Relaxed structures: Ag2V3S6Te

A uniaxial stress strained Ag2V3S6Te along [1-100]. Positive strain is tensile. The atoms and the rest of the lattice relaxed, so that the only stress is the imposed one.

Ag2V3S6Te (P-62m), -2.4% uniaxial strain along [1-100], relaxed in r2SCAN (VASP):
{"group": "Amm2", "cell": {"a": 8.077, "b": 9.351, "c": 5.558}, "sites": [["Ag", "4e", 0.5, 0.1675, 0.4986], ["S", "4c", 0.173, 0, 0.9997], ["S", "8f", 0.1826, "1/6", 0.4999], ["Te", "2b", 0.5, 0, 0.9996], ["V", "2a", 0, 0, 0.6609], ["V", "4d", 0, 0.1701, 0.1717]]}

Ag2V3S6Te (P-62m), -2.4% uniaxial strain along [1-100], relaxed in PBEsol (VASP):
{"group": "Amm2", "cell": {"a": 8.021, "b": 9.167, "c": 5.449}, "sites": [["Ag", "4e", 0.5, 0.1673, 0.4995], ["S", "4c", 0.1743, 0, 0.9994], ["S", "8f", 0.1854, 0.1667, 0.4997], ["Te", "2b", 0.5, 0, 0.9991], ["V", "2a", 0, 0, 0.6603], ["V", "4d", 0, 0.1705, 0.172]]}

Ag2V3S6Te (P-62m), -1.2% uniaxial strain along [1-100], relaxed in r2SCAN (VASP):
{"group": "Amm2", "cell": {"a": 8.056, "b": 9.466, "c": 5.545}, "sites": [["Ag", "4e", 0.5, 0.167, 0.4998], ["S", "4c", 0.1727, 0, 0.9997], ["S", "8f", 0.1825, 0.1667, 0.4998], ["Te", "2b", 0.5, 0, 0.9999], ["V", "2a", 0, 0, 0.66], ["V", "4d", 0, 0.1702, 0.1709]]}

Ag2V3S6Te (P-62m), -1.2% uniaxial strain along [1-100], relaxed in PBEsol (VASP):
{"group": "Amm2", "cell": {"a": 8.002, "b": 9.279, "c": 5.436}, "sites": [["Ag", "4e", 0.5, 0.1671, 0.4997], ["S", "4c", 0.1739, 0, 0.9997], ["S", "8f", 0.1853, 0.1667, 0.4998], ["Te", "2b", 0.5, 0, 0.9997], ["V", "2a", 0, 0, 0.6594], ["V", "4d", 0, 0.1706, 0.1714]]}

Ag2V3S6Te (P-62m), +1.2% uniaxial strain along [1-100], relaxed in r2SCAN (VASP):
{"group": "Amm2", "cell": {"a": 8.021, "b": 9.696, "c": 5.517}, "sites": [["Ag", "4e", 0.5, 0.1654, 0.5001], ["S", "4c", 0.1719, 0, 0.9996], ["S", "8f", 0.1823, 0.1666, 0.4998], ["Te", "2b", 0.5, 0, 0.9998], ["V", "2a", 0, 0, 0.3413], ["V", "4d", 0, 0.1705, 0.8301]]}

Ag2V3S6Te (P-62m), +1.2% uniaxial strain along [1-100], relaxed in PBEsol (VASP):
{"group": "Amm2", "cell": {"a": 7.966, "b": 9.505, "c": 5.409}, "sites": [["Ag", "4e", 0.5, 0.166, 0.4998], ["S", "4c", 0.1731, 0, 0.9997], ["S", "8f", 0.1851, 0.1667, 0.4998], ["Te", "2b", 0.5, 0, 0.9997], ["V", "2a", 0, 0, 0.3422], ["V", "4d", 0, 0.1708, 0.8299]]}

Ag2V3S6Te (P-62m), +2.4% uniaxial strain along [1-100], relaxed in r2SCAN (VASP):
{"group": "Amm2", "cell": {"a": 8.006, "b": 9.811, "c": 5.501}, "sites": [["Ag", "4e", 0.5, 0.1638, 0.5003], ["S", "4c", 0.1715, 0, 0.9992], ["S", "8f", 0.1822, 0.1666, 0.4995], ["Te", "2b", 0.5, 0, 0.9996], ["V", "2a", 0, 0, 0.342], ["V", "4d", 0, 0.1706, 0.8307]]}

Ag2V3S6Te (P-62m), +2.4% uniaxial strain along [1-100], relaxed in PBEsol (VASP):
{"group": "Amm2", "cell": {"a": 7.949, "b": 9.617, "c": 5.395}, "sites": [["Ag", "4e", 0.5, 0.1649, 0.4995], ["S", "4c", 0.1726, 0, 0.9993], ["S", "8f", 0.1849, 0.1666, 0.4996], ["Te", "2b", 0.5, 0, 0.9995], ["V", "2a", 0, 0, 0.343], ["V", "4d", 0, 0.1709, 0.8306]]}

Ag2V3S6Te (P-62m), +2.4% uniaxial strain along [1-100], other dimensions held, relaxed in r2SCAN (VASP):
{"group": "Amm2", "cell": {"a": 8.038, "b": 9.811, "c": 5.531}, "sites": [["Ag", "4e", 0.5, 0.164, 0.5004], ["S", "4c", 0.1711, 0, 0.9994], ["S", "8f", 0.1815, 0.1666, 0.4996], ["Te", "2b", 0.5, 0, 0.9996], ["V", "2a", 0, 0, 0.3417], ["V", "4d", 0, 0.1706, 0.8304]]}

Ag2V3S6Te (P-62m), +2.4% uniaxial strain along [1-100], other dimensions held, relaxed in PBEsol (VASP):
{"group": "Amm2", "cell": {"a": 7.984, "b": 9.617, "c": 5.422}, "sites": [["Ag", "4e", 0.5, 0.1651, 0.4996], ["S", "4c", 0.1723, 0, 0.9995], ["S", "8f", 0.1842, 0.1666, 0.4997], ["Te", "2b", 0.5, 0, 0.9997], ["V", "2a", 0, 0, 0.3426], ["V", "4d", 0, 0.1708, 0.8304]]}
